Relaxed structures: BaMnSb2

A uniaxial stress strained BaMnSb2 along [110]. Positive strain is tensile. The atoms and the rest of the lattice relaxed, so that the only stress is the imposed one.

BaMnSb2 (I4/mmm), spin-polarized, unstable to distortion according to a learned potential, relaxed in PBEsol (VASP):
{"group": "I4/mmm", "cell": {"a": 4.384, "c": 24.109}, "sites": [["Ba", "4e", 0, 0, 0.115], ["Mn", "4d", 0, 0.5, 0.25], ["Sb", "4c", 0, 0.5, 0], ["Sb", "4e", 0, 0, 0.3143]]}

BaMnSb2 (I4/mmm), +0.5% uniaxial strain along [110], spin-polarized, relaxed in PBEsol (VASP):
{"group": "Fmmm", "cell": {"a": 6.197, "b": 6.232, "c": 24.053}, "sites": [["Ba", "8i", 0, 0, 0.1151], ["Mn", "8f", 0.25, 0.25, 0.25], ["Sb", "8e", 0.25, 0.25, 0], ["Sb", "8i", 0, 0, 0.3143]]}

BaMnSb2 (I4/mmm), +1% uniaxial strain along [110], spin-polarized, relaxed in PBEsol (VASP):
{"group": "Fmmm", "cell": {"a": 6.193, "b": 6.263, "c": 24.005}, "sites": [["Ba", "8i", 0, 0, 0.1153], ["Mn", "8f", 0.25, 0.25, 0.25], ["Sb", "8e", 0.25, 0.25, 0], ["Sb", "8i", 0, 0, 0.3142]]}

BaMnSb2 (I4/mmm), +1.5% uniaxial strain along [110], spin-polarized, relaxed in PBEsol (VASP):
{"group": "Fmmm", "cell": {"a": 6.189, "b": 6.294, "c": 23.958}, "sites": [["Ba", "8i", 0, 0, 0.1154], ["Mn", "8f", 0.25, 0.25, 0.25], ["Sb", "8e", 0.25, 0.25, 0], ["Sb", "8i", 0, 0, 0.3141]]}

BaMnSb2 (I4/mmm), +1.5% uniaxial strain along [110], other dimensions held, spin-polarized, relaxed in PBEsol (VASP):
{"group": "Fmmm", "cell": {"a": 6.201, "b": 6.294, "c": 24.105}, "sites": [["Ba", "8i", 0, 0, 0.1152], ["Mn", "8f", 0.25, 0.25, 0.25], ["Sb", "8e", 0.25, 0.25, 0], ["Sb", "8i", 0, 0, 0.3139]]}
